Relaxed structures: ScWF6

In ScWF6, one W atom in 4 was replaced by Nb or Ta. All runs used one cell of 32 atoms, in which the atoms and the lattice relaxed.

ScWF6 (Fm-3m), relaxed in BEEF-vdW (VASP) (doubtful: a missing or small moment may come from starting with too little spin, or none):
{"group": "Fm-3m", "cell": {"a": 8.224}, "sites": [["F", "24e", 0, 0, 0.2507], ["Sc", "4a", 0, 0, 0], ["W", "4b", 0, 0, 0.5]]}

Nb substituting for W in ScWF6 (Fm-3m), 1 in 4, relaxed in r2SCAN (VASP) (doubtful: a missing or small moment may come from starting with too little spin, or none):
{"group": "Pm-3m", "cell": {"a": 8.129}, "sites": [["F", "6e", 0, 0, 0.2509], ["F", "6f", 0.2509, 0.5, 0.5], ["F", "12h", 0, 0.25, 0.5], ["Nb", "1b", 0.5, 0.5, 0.5], ["Sc", "1a", 0, 0, 0], ["Sc", "3c", 0, 0.5, 0.5], ["W", "3d", 0, 0, 0.5]]}

Nb substituting for W in ScWF6 (Fm-3m), 1 in 4, relaxed in PBEsol (Quantum ESPRESSO) (doubtful: a missing or small moment may come from starting with too little spin, or none):
{"group": "Pm-3m", "cell": {"a": 8.082}, "sites": [["F", "6e", 0, 0, 0.2512], ["F", "6f", 0.2509, 0.5, 0.5], ["F", "12h", 0, 0.2492, 0.5], ["Nb", "1b", 0.5, 0.5, 0.5], ["Sc", "1a", 0, 0, 0], ["Sc", "3c", 0, 0.5, 0.5], ["W", "3d", 0, 0, 0.5]]}

Nb substituting for W in ScWF6 (Fm-3m), 1 in 4, relaxed in BEEF-vdW (VASP) (doubtful: a missing or small moment may come from starting with too little spin, or none):
{"group": "Pm-3m", "cell": {"a": 8.232}, "sites": [["F", "6e", 0, 0, 0.2509], ["F", "6f", 0.2508, 0.5, 0.5], ["F", "12h", 0, 0.2496, 0.5], ["Nb", "1b", 0.5, 0.5, 0.5], ["Sc", "1a", 0, 0, 0], ["Sc", "3c", 0, 0.5, 0.5], ["W", "3d", 0, 0, 0.5]]}

Ta substituting for W in ScWF6 (Fm-3m), 1 in 4, relaxed in r2SCAN (VASP) (doubtful: a missing or small moment may come from starting with too little spin, or none):
{"group": "Pm-3m", "cell": {"a": 8.131}, "sites": [["F", "6e", 0, 0, 0.2511], ["F", "6f", 0.2548, 0.5, 0.5], ["F", "12h", 0, 0.2512, 0.5], ["Sc", "1a", 0, 0, 0], ["Sc", "3c", 0, 0.5, 0.5], ["Ta", "1b", 0.5, 0.5, 0.5], ["W", "3d", 0, 0, 0.5]]}

Ta substituting for W in ScWF6 (Fm-3m), 1 in 4, relaxed in PBEsol (Quantum ESPRESSO) (doubtful: a missing or small moment may come from starting with too little spin, or none):
{"group": "Pm-3m", "cell": {"a": 8.084}, "sites": [["F", "6e", 0, 0, 0.2512], ["F", "6f", 0.2542, 0.5, 0.5], ["F", "12h", 0, 0.2501, 0.5], ["Sc", "1a", 0, 0, 0], ["Sc", "3c", 0, 0.5, 0.5], ["Ta", "1b", 0.5, 0.5, 0.5], ["W", "3d", 0, 0, 0.5]]}

Ta substituting for W in ScWF6 (Fm-3m), 1 in 4, relaxed in BEEF-vdW (VASP) (doubtful: a missing or small moment may come from starting with too little spin, or none):
{"group": "Pm-3m", "cell": {"a": 8.236}, "sites": [["F", "6e", 0, 0, 0.251], ["F", "6f", 0.2551, 0.5, 0.5], ["F", "12h", 0, 0.2508, 0.5], ["Sc", "1a", 0, 0, 0], ["Sc", "3c", 0, 0.5, 0.5], ["Ta", "1b", 0.5, 0.5, 0.5], ["W", "3d", 0, 0, 0.5]]}
